Trigonal Ga2Al2N3P from first principles

The starting structure is that of GaN (P6_3mc), with 1/2 of the Ga replaced by Al and 1/4 of the N replaced by P in one ordered arrangement.

VASP relaxed the cell in PBE, with PBE PAW potentials (N, Al, P, Ga_d), a 520 eV cutoff, Gaussian smearing of 0.1 eV. A copy was also relaxed with the machine-learned potential PET-OMat-S.

Computing times, on virtual CPUs of a shared server
Method | k-points | One run
PBE (VASP) | 14×14×4 | 3.4 min on 1 CPU
LAK (VASP) | 14×14×4 | 8.5 min on 2 CPUs
PET-OMat-S | n/a | under 1 s on 1 CPU
One run is the wall time to compute the 8-atom cell from scratch, at fixed geometry with those k-points, plus any analysis of its bands, orbitals and charges, which differs between methods.

The density of states is a broadened average over interpolated bands, and can be 20% or more from the value at the Fermi level itself. The formation energy's elemental references include orthorhombic P.

The crystal is trigonal (P3m1). Its primitive cell in JSON:
{"lattice_angstrom": [[3.3189, 0.0, 0.0], [-1.6594, 2.8742, 0.0], [0.0, 0.0, 11.0463]], "species": ["N", "N", "N", "Al", "Al", "P", "Ga", "Ga"], "fractional": [[0.0, 0.0, 0.4343], [0.6667, 0.3333, 0.2141], [0.6667, 0.3333, 0.6701], [0.0, 0.0, 0.261], [0.0, 0.0, 0.7155], [0.0, 0.0, 0.9319], [0.6667, 0.3333, 0.4889], [0.6667, 0.3333, 0.0342]]}

Property | PBE | PET-OMat-S
Formation energy (eV/atom) | −0.646 | −0.695
Volume per atom (Å³) | 13.17 | 13.09
Bulk modulus (GPa) | n/a | 137
Density of states at E_F (states/eV per atom) | 0.05 | n/a

It has no band gap in PBE.

At 0 K, PET-OMat-S finds no imaginary vibration in a supercell of 32 atoms.